Relaxed structures: Zr2Ta5

In Zr2Ta5, every Zr atom was replaced by V, Mn or Nb. Each began in the structure of Zr2Ta5, and the atoms and the lattice relaxed within its symmetry.

Mn2Ta5 (I4/mmm), spin-polarized, relaxed in PBEsol (VASP):
{"group": "I4/mmm", "cell": {"a": 3.13, "c": 22.341}, "sites": [["Mn", "4e", 0, 0, 0.2813], ["Ta", "2a", 0, 0, 0], ["Ta", "4e", 0, 0, 0.1558], ["Ta", "4e", 0, 0, 0.4232]]}

V2Ta5 (I4/mmm), held on the lattice of Zr2Ta5, relaxed in r2SCAN (VASP):
{"group": "I4/mmm", "cell": {"a": 3.339, "c": 24.517}, "sites": [["Ta", "2a", 0, 0, 0], ["Ta", "4e", 0, 0, 0.1512], ["Ta", "4e", 0, 0, 0.4249], ["V", "4e", 0, 0, 0.2788]]}

V2Ta5 (I4/mmm), held on the lattice of Zr2Ta5, relaxed in PBEsol (VASP):
{"group": "I4/mmm", "cell": {"a": 3.308, "c": 24.201}, "sites": [["Ta", "2a", 0, 0, 0], ["Ta", "4e", 0, 0, 0.1508], ["Ta", "4e", 0, 0, 0.425], ["V", "4e", 0, 0, 0.2798]]}
